Relaxed structures: SnPtTe4

One point defect at a time was put into SnPtTe4: Te vacancy (next to 1 Pt and 2 Sn); Pt interstitial; C interstitial. The perfect cell has 24 atoms. Its lattice was held, and the atoms relaxed.

A neutral Te vacancy (next to 1 Pt and 2 Sn) in SnPtTe4 (P2/m), 24-atom cell, relaxed in PBEsol (VASP):
23
Lattice="-5.3598 0 -7.2147 5.4298 0 -7.2944 5.3948 -8.261 -0.0398" pbc="T T T"
Te 3.654 -6.196 -13.409
Te 6.813 -8.152 -11.896
Te 1.517 -4.111 -11.857
Pt 5.212 -6.196 -11.124
Pt 0.078 -2.033 -10.853
Te 4.024 -8.2 -9.882
Te 4.024 -4.191 -9.882
Te 1.682 -2.014 -8.675
Te 1.658 -6.196 -8.64
Sn 5.51 -8.167 -7.284
Sn 5.51 -4.225 -7.284
Sn 5.408 -0.023 -7.282
Sn 0.014 -4.107 -7.243
Te 3.895 -2.145 -5.888
Te 3.8 -6.196 -5.798
Te -1.5 -1.986 -5.848
Te 1.383 -4.239 -4.601
Te 1.482 -0.02 -4.603
Pt 5.445 -6.196 -3.629
Pt 0.043 -2.098 -3.599
Te 4.002 -4.094 -2.631
Te -1.393 -0.037 -2.591
Te 1.647 -2.116 -1.421

A neutral Pt interstitial in SnPtTe4 (P2/m), 24-atom cell, relaxed in PBEsol (VASP):
25
Lattice="-5.3598 0 -7.2147 5.4298 0 -7.2944 5.3948 -8.261 -0.0398" pbc="T T T"
Te 3.747 -6.147 -13.116
Te 1.464 -4.108 -11.893
Te 1.465 -0.022 -11.842
Pt 5.379 -6.238 -10.926
Pt -0.016 -2.066 -10.886
Te 4.011 -4.147 -9.894
Te -1.487 -0.022 -9.901
Te 7.013 -6.281 -8.678
Te 1.684 -6.12 -8.748
Te 1.619 -2.023 -8.638
Pt 3.378 -0.022 -7.457
Sn 5.391 -4.16 -7.275
Sn -4.831 -0.022 -7.265
Sn -0.157 -0.022 -7.259
Sn -0.004 -4.144 -7.236
Te 3.741 -6.175 -5.85
Te 3.712 -2.157 -5.862
Te -1.654 -2.129 -5.81
Te 1.394 -0.022 -4.732
Te 1.429 -4.197 -4.638
Pt 5.406 -6.193 -3.685
Pt 0.011 -2.111 -3.645
Te -1.375 -0.022 -2.723
Te 3.976 -4.157 -2.64
Te 1.649 -2.184 -1.494

A neutral C interstitial in SnPtTe4 (P2/m), 24-atom cell, relaxed in PBEsol (VASP):
25
Lattice="-5.3598 0 -7.2147 5.4298 0 -7.2944 5.3948 -8.261 -0.0398" pbc="T T T"
Te 3.829 -6.182 -13.038
Te 1.47 -4.142 -11.982
Te 1.44 0 -11.884
Pt 5.453 -6.193 -10.889
Pt 0.058 -2.068 -10.849
Te 4.028 -4.112 -9.991
Te -1.358 0 -9.469
Te 7.144 -6.028 -8.807
Te 1.749 -2.233 -8.767
Te 1.611 -6.15 -8.633
Sn -0.057 -4.119 -7.272
Sn 5.338 -4.142 -7.312
Sn 5.411 0 -7.299
C -0.987 0 -7.178
Sn 1.192 0 -7.169
Te 3.756 -6.45 -6.106
Te -1.639 -1.811 -6.066
Te 3.794 -2.079 -5.784
Te 1.435 -4.119 -4.727
Te 1.577 0 -4.382
Pt 5.412 -6.22 -3.713
Pt 0.018 -2.041 -3.674
Te 3.993 -4.149 -2.736
Te -1.417 0 -2.657
Te 1.576 -2.111 -1.379
